Relaxed structures: Sn5Ge6Si3

Biaxial strain was applied to Sn5Ge6Si3 in the (0001) plane. Positive strain is tensile. Indices refer to the conventional cell of the ordered crystal (R3m). The atoms and the rest of the lattice relaxed, so that the only stress is the imposed one.

Sn5Ge6Si3 (R3m), -0.5% biaxial strain in the (0001) plane, relaxed in PBEsol (VASP):
{"group": "R3m", "cell": {"a": 4.18, "c": 72.129}, "sites": [["Ge", "3a", 0, 0, 0.0036], ["Ge", "3a", 0, 0, 0.0375], ["Ge", "3a", 0, 0, 0.1408], ["Ge", "3a", 0, 0, 0.2872], ["Ge", "3a", 0, 0, 0.4638], ["Ge", "3a", 0, 0, 0.7542], ["Si", "3a", 0, 0, 0.1741], ["Si", "3a", 0, 0, 0.4304], ["Si", "3a", 0, 0, 0.889], ["Sn", "3a", 0, 0, 0.3237], ["Sn", "3a", 0, 0, 0.568], ["Sn", "3a", 0, 0, 0.6072], ["Sn", "3a", 0, 0, 0.7175], ["Sn", "3a", 0, 0, 0.853]]}

Sn5Ge6Si3 (R3m), -1% biaxial strain in the (0001) plane, relaxed in PBEsol (VASP):
{"group": "R3m", "cell": {"a": 4.159, "c": 72.29}, "sites": [["Ge", "3a", 0, 0, 0.2458], ["Ge", "3a", 0, 0, 0.5363], ["Ge", "3a", 0, 0, 0.7128], ["Ge", "3a", 0, 0, 0.8592], ["Ge", "3a", 0, 0, 0.9626], ["Ge", "3a", 0, 0, 0.9963], ["Si", "3a", 0, 0, 0.111], ["Si", "3a", 0, 0, 0.5695], ["Si", "3a", 0, 0, 0.826], ["Sn", "3a", 0, 0, 0.1469], ["Sn", "3a", 0, 0, 0.2825], ["Sn", "3a", 0, 0, 0.3929], ["Sn", "3a", 0, 0, 0.4319], ["Sn", "3a", 0, 0, 0.6764]]}

Sn5Ge6Si3 (R3m), -1.5% biaxial strain in the (0001) plane, relaxed in PBEsol (VASP):
{"group": "R3m", "cell": {"a": 4.138, "c": 72.46}, "sites": [["Ge", "3a", 0, 0, 0.0038], ["Ge", "3a", 0, 0, 0.0374], ["Ge", "3a", 0, 0, 0.1408], ["Ge", "3a", 0, 0, 0.2873], ["Ge", "3a", 0, 0, 0.4637], ["Ge", "3a", 0, 0, 0.7542], ["Si", "3a", 0, 0, 0.1739], ["Si", "3a", 0, 0, 0.4305], ["Si", "3a", 0, 0, 0.8889], ["Sn", "3a", 0, 0, 0.3236], ["Sn", "3a", 0, 0, 0.5681], ["Sn", "3a", 0, 0, 0.6071], ["Sn", "3a", 0, 0, 0.7176], ["Sn", "3a", 0, 0, 0.8531]]}

Sn5Ge6Si3 (R3m), -1.5% biaxial strain in the (0001) plane, other dimensions held, relaxed in PBEsol (VASP):
{"group": "R3m", "cell": {"a": 4.138, "c": 71.967}, "sites": [["Ge", "3a", 0, 0, 0.0037], ["Ge", "3a", 0, 0, 0.0374], ["Ge", "3a", 0, 0, 0.1408], ["Ge", "3a", 0, 0, 0.2873], ["Ge", "3a", 0, 0, 0.4637], ["Ge", "3a", 0, 0, 0.7542], ["Si", "3a", 0, 0, 0.174], ["Si", "3a", 0, 0, 0.4304], ["Si", "3a", 0, 0, 0.8889], ["Sn", "3a", 0, 0, 0.3236], ["Sn", "3a", 0, 0, 0.5681], ["Sn", "3a", 0, 0, 0.6071], ["Sn", "3a", 0, 0, 0.7176], ["Sn", "3a", 0, 0, 0.8531]]}
